Relaxed structures: Co4AuGa5

In Co4AuGa5, every Ga atom was replaced by In or Sn. Each began in the structure of Co4AuGa5, and the atoms and the lattice relaxed within its symmetry.

Co4AuGa5 (P4/mmm), spin-polarized, unstable to distortion according to a learned potential, relaxed in PBEsol (VASP):
{"group": "P4/mmm", "cell": {"a": 2.792, "c": 15.979}, "sites": [["Au", "1a", 0, 0, 0], ["Co", "2g", 0, 0, 0.224], ["Co", "2g", 0, 0, 0.4089], ["Ga", "1d", 0.5, 0.5, 0.5], ["Ga", "2h", 0.5, 0.5, 0.1322], ["Ga", "2h", 0.5, 0.5, 0.3171]]}

Co4AuSn5 (P4/mmm), held on the lattice of Co4AuGa5, spin-polarized, relaxed in r2SCAN (VASP):
{"group": "P4/mmm", "cell": {"a": 2.858, "c": 15.481}, "sites": [["Au", "1a", 0, 0, 0], ["Co", "2g", 0, 0, 0.2177], ["Co", "2g", 0, 0, 0.4058], ["Sn", "1d", 0.5, 0.5, 0.5], ["Sn", "2h", 0.5, 0.5, 0.1225], ["Sn", "2h", 0.5, 0.5, 0.3109]]}

Co4AuSn5 (P4/mmm), held on the lattice of Co4AuGa5, spin-polarized, relaxed in PBEsol (VASP):
{"group": "P4/mmm", "cell": {"a": 2.793, "c": 15.976}, "sites": [["Au", "1a", 0, 0, 0], ["Co", "2g", 0, 0, 0.2179], ["Co", "2g", 0, 0, 0.4057], ["Sn", "1d", 0.5, 0.5, 0.5], ["Sn", "2h", 0.5, 0.5, 0.1228], ["Sn", "2h", 0.5, 0.5, 0.3118]]}
